Crystal record: NbRuZn2 (P4/mmm)

This crystal was modelled from NbRuIr2 (P4/mmm) by replacing Ir by Zn.

Structure relaxed by r2SCAN in our DFT code. Relaxed separately: the hybrid HSE06 (our DFT code).

Computing times, on virtual CPUs of a shared AMD EPYC server
Method | k-points | One run
r2SCAN (our DFT code) | 10×10×10 | 32 s on 1 CPU
SCAN (VASP) | 10×10×10 | not given
HISS+SOC (our DFT code) | 8×8×8 | 2 min on 8 CPUs
HSE06 (our DFT code) | 8×8×8 | 46 s on 2 CPUs
One run is the wall time to compute the 4-atom cell from scratch, at fixed geometry with those k-points, plus any analysis of its bands, orbitals and charges, which differs between methods.

A machine-learned potential finds that this structure, once disturbed, distorts and gains at least 12 meV per atom. The plasma energy is the unscreened one, from the bands' slopes on the Fermi surface, which was sampled on a fine grid of its own, and not on the k-mesh. It is not the plasmon's energy, which is shifted by transitions between bands. Among metals that have been measured, Drude fits to optical data mostly come within 10% of such values for simple and noble metals. They are up to about 40% lower for transition metals and their compounds, and lower still for strongly correlated ones. The mean over directions is a root mean square, and can be far from the value in any one direction: here the values in the basal plane and along c differ by a factor of up to 1.5. The product ρλ of resistivity and mean free path follows from the Fermi surface alone, which was sampled on a fine grid of its own, and not on the k-mesh. It assumes one mean free path λ for all electrons, and gives neither ρ nor λ by itself. The smaller it is, the less resistivity a thin film's or wire's surfaces add. As a guide to real films it is rough: among metals that have been measured, fits to resistivity against thickness match it for some, and are larger for most, at times tenfold. The mean over directions is a harmonic one, and can be far from the value in any one direction: here the values in the basal plane and along c differ by a factor of up to 2.0. HSE06 tends to make a metal's bands too wide and its moments too large, so a GGA is often nearer to measurement.

data_NbRuZn2
_symmetry_space_group_name_H-M 'P4/mmm'
_symmetry_Int_Tables_number 123
_cell_length_a 3.723
_cell_length_b 3.723
_cell_length_c 4.258
_cell_angle_alpha 90
_cell_angle_beta 90
_cell_angle_gamma 90
loop_
_atom_site_label
_atom_site_fract_x
_atom_site_fract_y
_atom_site_fract_z
Nb1 0 0 0
Ru1 0.5 0.5 0
Zn1 0 0.5 0.5

At 0 K, PBEsol in our DFT code finds almost no stiffness against one strain, though HSE06 finds no imaginary vibration at the zone centre.

Method | Formation energy (eV/atom) | Volume per atom (Å³) | Drude plasma energy (mean over directions), in eV | Resistivity times mean free path, ρλ (mean over directions), in 10⁻¹⁶ Ω m²
r2SCAN | −0.096 | 14.76 | 6.65 | 7.47
HSE06 | −0.106 | 14.82 | n/a | n/a

It has no band gap in r2SCAN, and the states at the Fermi level are mainly Nb d and Ru d. It has none in HISS+SOC or HSE06 either.